Relaxed structures: DyTi2Co2

A uniaxial stress strained DyTi2Co2 along [100]. Positive strain is tensile. Indices refer to the conventional cell of the ordered crystal (Fmmm). On the tetragonal axes of the simpler crystal in which Ti and Co aren't told apart, [100] is of the type <110>. The atoms and the rest of the lattice relaxed, so that the only stress is the imposed one.

DyTi2Co2 (I4/mmm), -1.5% uniaxial strain along [100], spin-polarized, relaxed in PBEsol (our DFT code) (doubtful):
{"group": "Fmmm", "cell": {"a": 5.694, "b": 5.798, "c": 9.808}, "sites": [["Co", "8i", 0, 0, 0.3848], ["Dy", "4a", 0, 0, 0], ["Ti", "8f", 0.25, 0.25, 0.25]]}

DyTi2Co2 (I4/mmm), -1.5% uniaxial strain along [100], spin-polarized, relaxed in r2SCAN (VASP):
{"group": "Fmmm", "cell": {"a": 5.742, "b": 5.845, "c": 9.933}, "sites": [["Co", "8i", 0, 0, 0.3861], ["Dy", "4a", 0, 0, 0], ["Ti", "8f", 0.25, 0.25, 0.25]]}

DyTi2Co2 (I4/mmm), -0.75% uniaxial strain along [100], spin-polarized, relaxed in PBEsol (our DFT code):
{"group": "Fmmm", "cell": {"a": 5.737, "b": 5.79, "c": 9.773}, "sites": [["Co", "8i", 0, 0, 0.3846], ["Dy", "4a", 0, 0, 0], ["Ti", "8f", 0.25, 0.25, 0.25]]}

DyTi2Co2 (I4/mmm), +0.75% uniaxial strain along [100], spin-polarized, relaxed in PBEsol (our DFT code):
{"group": "Fmmm", "cell": {"a": 5.771, "b": 5.824, "c": 9.706}, "sites": [["Co", "8i", 0, 0, 0.3842], ["Dy", "4a", 0, 0, 0], ["Ti", "8f", 0.25, 0.25, 0.25]]}

DyTi2Co2 (I4/mmm), +1.5% uniaxial strain along [100], spin-polarized, relaxed in PBEsol (our DFT code):
{"group": "Fmmm", "cell": {"a": 5.763, "b": 5.867, "c": 9.672}, "sites": [["Co", "8i", 0, 0, 0.3839], ["Dy", "4a", 0, 0, 0], ["Ti", "8f", 0.25, 0.25, 0.25]]}

DyTi2Co2 (I4/mmm), +1.5% uniaxial strain along [100], spin-polarized, relaxed in r2SCAN (VASP):
{"group": "Fmmm", "cell": {"a": 5.813, "b": 5.916, "c": 9.8}, "sites": [["Co", "8i", 0, 0, 0.3854], ["Dy", "4a", 0, 0, 0], ["Ti", "8f", 0.25, 0.25, 0.25]]}

DyTi2Co2 (I4/mmm), +1.5% uniaxial strain along [100], other dimensions held, spin-polarized, relaxed in PBEsol (our DFT code):
{"group": "Fmmm", "cell": {"a": 5.78, "b": 5.867, "c": 9.739}, "sites": [["Co", "8i", 0, 0, 0.3841], ["Dy", "4a", 0, 0, 0], ["Ti", "8f", 0.25, 0.25, 0.25]]}

DyTi2Co2 (I4/mmm), +1.5% uniaxial strain along [100], other dimensions held, spin-polarized, relaxed in r2SCAN (VASP):
{"group": "Fmmm", "cell": {"a": 5.829, "b": 5.916, "c": 9.846}, "sites": [["Co", "8i", 0, 0, 0.3854], ["Dy", "4a", 0, 0, 0], ["Ti", "8f", 0.25, 0.25, 0.25]]}
